Relaxed structures: PtNiCu2Al4

In PtNiCu2Al4, every Pt atom was replaced by Ru or Ir. Each began in the structure of PtNiCu2Al4, and the atoms and the lattice relaxed within its symmetry.

PtNiCu2Al4 (Pmmm), relaxed in r2SCAN (our DFT code):
{"group": "Pmmm", "cell": {"a": 2.971, "b": 5.876, "c": 5.963}, "sites": [["Al", "4u", 0, 0.2485, 0.2613], ["Cu", "1f", 0.5, 0.5, 0], ["Cu", "1h", 0.5, 0.5, 0.5], ["Ni", "1d", 0.5, 0, 0.5], ["Pt", "1b", 0.5, 0, 0]]}

PtNiCu2Al4 (Pmmm), relaxed in PBEsol (our DFT code):
{"group": "Pmmm", "cell": {"a": 2.967, "b": 5.869, "c": 5.956}, "sites": [["Al", "4u", 0, 0.2487, 0.2612], ["Cu", "1f", 0.5, 0.5, 0], ["Cu", "1h", 0.5, 0.5, 0.5], ["Ni", "1d", 0.5, 0, 0.5], ["Pt", "1b", 0.5, 0, 0]]}

PtNiCu2Al4 (Pmmm), relaxed in BEEF-vdW (VASP):
{"group": "Pmmm", "cell": {"a": 3.011, "b": 5.939, "c": 6.041}, "sites": [["Al", "4u", 0, 0.2478, 0.2615], ["Cu", "1f", 0.5, 0.5, 0], ["Cu", "1h", 0.5, 0.5, 0.5], ["Ni", "1d", 0.5, 0, 0.5], ["Pt", "1b", 0.5, 0, 0]]}

PtNiCu2Al4 (Pmmm), relaxed in MS2 (VASP):
{"group": "Pmmm", "cell": {"a": 2.96, "b": 5.868, "c": 5.943}, "sites": [["Al", "4u", 0, 0.2487, 0.261], ["Cu", "1f", 0.5, 0.5, 0], ["Cu", "1h", 0.5, 0.5, 0.5], ["Ni", "1d", 0.5, 0, 0.5], ["Pt", "1b", 0.5, 0, 0]]}

RuNiCu2Al4 (Pmmm), relaxed in r2SCAN (our DFT code):
{"group": "Pmmm", "cell": {"a": 3.018, "b": 5.788, "c": 5.814}, "sites": [["Al", "4u", 0, 0.2548, 0.2433], ["Cu", "1d", 0.5, 0, 0.5], ["Cu", "1h", 0.5, 0.5, 0.5], ["Ni", "1f", 0.5, 0.5, 0], ["Ru", "1b", 0.5, 0, 0]]}

RuNiCu2Al4 (Pmmm), relaxed in BEEF-vdW (VASP):
{"group": "Pmmm", "cell": {"a": 3.052, "b": 5.862, "c": 5.887}, "sites": [["Al", "4u", 0, 0.2546, 0.2424], ["Cu", "1d", 0.5, 0, 0.5], ["Cu", "1h", 0.5, 0.5, 0.5], ["Ni", "1f", 0.5, 0.5, 0], ["Ru", "1b", 0.5, 0, 0]]}

RuNiCu2Al4 (Pmmm), relaxed in MS2 (VASP):
{"group": "Pmmm", "cell": {"a": 3.015, "b": 5.762, "c": 5.815}, "sites": [["Al", "4u", 0, 0.2554, 0.2445], ["Cu", "1d", 0.5, 0, 0.5], ["Cu", "1h", 0.5, 0.5, 0.5], ["Ni", "1f", 0.5, 0.5, 0], ["Ru", "1b", 0.5, 0, 0]]}

IrNiCu2Al4 (Pmmm), relaxed in r2SCAN (our DFT code):
{"group": "Pmmm", "cell": {"a": 2.933, "b": 5.876, "c": 5.941}, "sites": [["Al", "4u", 0, 0.2578, 0.2462], ["Cu", "1d", 0.5, 0, 0.5], ["Cu", "1h", 0.5, 0.5, 0.5], ["Ir", "1b", 0.5, 0, 0], ["Ni", "1f", 0.5, 0.5, 0]]}

IrNiCu2Al4 (Pmmm), relaxed in PBEsol (our DFT code):
{"group": "Pmmm", "cell": {"a": 2.928, "b": 5.888, "c": 5.921}, "sites": [["Al", "4u", 0, 0.2579, 0.2464], ["Cu", "1d", 0.5, 0, 0.5], ["Cu", "1h", 0.5, 0.5, 0.5], ["Ir", "1b", 0.5, 0, 0], ["Ni", "1f", 0.5, 0.5, 0]]}
